Magnetic moments of Ba2CuMnF9 (P21)

The starting structure is that of Ba2CuAlF9 (P21), with Al replaced by Mn.

Method
VASP relaxed the atoms and the lattice in PBE+U, with PBE PAW potentials (F, Mn_pv, Cu, Ba_sv_GW), a 520 eV cutoff, Gaussian smearing of 0.05 eV, U = 3.9 eV on Mn d and 4×3×3 k-points along the computed cell's own vectors. r2SCAN was run once at that geometry, with no U, from the same starting spins. The spins are collinear and spin–orbit coupling is left out, so no moment has an orbital part. An atom's moment is the part within a sphere round it, so the atoms' moments needn't add up to the cell's. In a test, such moments on V to Ni lay typically 0.2 to 0.4 μB from measured ordered moments. In a test, a search of spin orders like the one below ended with antiparallel spins for three in four known antiferromagnets, and with parallel ones for seven in eight ferromagnets.

Computing times, on virtual CPUs of a shared Intel Xeon server
Method | k-points | Work | Runs | Total CPU time
PBE+U (VASP) | 4×3×3 | 1 cell of 26 atoms, relaxed | 13 | 16 h
r2SCAN (VASP) | 4×3×3 | 1 cell of 26 atoms, fixed geometry | 1 | 3.2 h
A total includes any relaxation, mostly from another method's geometry, and further runs for band edges, spin states, other properties or references, whose cells and meshes can differ.

The PBE+U formation energy is against the pure elements, each relaxed by the same method but with no U on Mn. It includes the fitted corrections of Wang et al. (2021) that the Materials Project uses: −0.462 eV for each F and −1.668 eV for each Mn. In a test on known compounds, such values lay typically 0.05 eV per atom from measured enthalpies, and over 0.18 in one case of ten. It doesn't show whether the crystal is stable against other compounds.

Structure
The crystal is monoclinic (P21). Its 26-atom cell in POSCAR format:
Ba2CuMnF9
1.0
5.6551 0 -0.0476
0 7.7164 0
-0.2343 0 9.2848
F Mn Cu Ba
18 2 2 4
Direct
0.0432 0.8599 0.1755
0.9568 0.3599 0.8245
0.9895 0.2117 0.3134
0.0105 0.7117 0.6866
0.5268 0.788 0.1771
0.4732 0.288 0.8229
0.502 0.1585 0.3027
0.498 0.6585 0.6973
0.1684 0.5172 0.0611
0.8316 0.0172 0.9389
0.7364 0.343 0.5226
0.2636 0.843 0.4774
0.9669 0.5785 0.3499
0.0331 0.0785 0.6501
0.693 0.3956 0.1235
0.307 0.8956 0.8765
0.4497 0.5214 0.3567
0.5503 0.0214 0.6433
0.7218 0.3682 0.3207
0.2782 0.8682 0.6793
0.2441 0.6753 0.2401
0.7559 0.1753 0.7599
0.7833 0.6779 0.9469
0.2167 0.1779 0.0531
0.2271 0.4047 0.5977
0.7729 0.9047 0.4023

Spin moments in μB, in the same order of atoms:
PBE+U: −0.08 −0.08 0.01 0.01 −0.08 −0.08 0.05 0.05 −0.01 −0.01 −0.02 −0.02 −0.02 −0.02 −0.01 −0.01 −0.04 −0.04 3.85 3.85 −0.73 −0.73 0.00 0.00 0.00 0.00
r2SCAN: −0.07 −0.07 0.03 0.03 −0.07 −0.07 0.06 0.06 0.00 0.00 −0.01 −0.01 −0.01 −0.01 0.01 0.01 −0.02 −0.02 3.74 3.74 −0.77 −0.77 0.00 0.00 0.00 0.00

Results
Property | Method and value
Net spin moment of the 26-atom cell | PBE+U gives 6.00 μB, r2SCAN gives 6.01 μB
Formation energy | PBE+U gives −3.238 eV/atom
Volume | PBE+U gives 15.58 Å³ per atom

In PBE+U the state given has antiparallel spins that don't cancel, and a gap at the computed k-points. Its spins started with sizes of 5 μB on Mn and 1 μB on Cu. The crystal was first relaxed from a start with parallel spins, and two other patterns of signs were then tried at that geometry. The lower lay 19 meV per atom of Cu or Mn below the first state, so it was relaxed in its turn and is the one given. The first had parallel spins, with a net moment of 10.00 μB for this cell. An order that wasn't tried may lie lower. The relaxation kept the symmetry of the atoms and their starting spins. Any distortions of under 0.02 Å were then averaged out.